Relaxed structures: CsF

In CsF, a fraction x of the Cs atoms was replaced by K. Every composition used one cell of 16 atoms with 8 of these sites, and the atoms and the lattice relaxed.

Cs7KF8 (Fm-3m), relaxed in PBEsol (VASP):
{"group": "Fm-3m", "cell": {"a": 11.777}, "sites": [["Cs", "4b", 0, 0, 0.5], ["Cs", "24d", 0, 0.25, 0.25], ["F", "8c", 0.25, 0.25, 0.25], ["F", "24e", 0, 0, 0.241], ["K", "4a", 0, 0, 0]]}
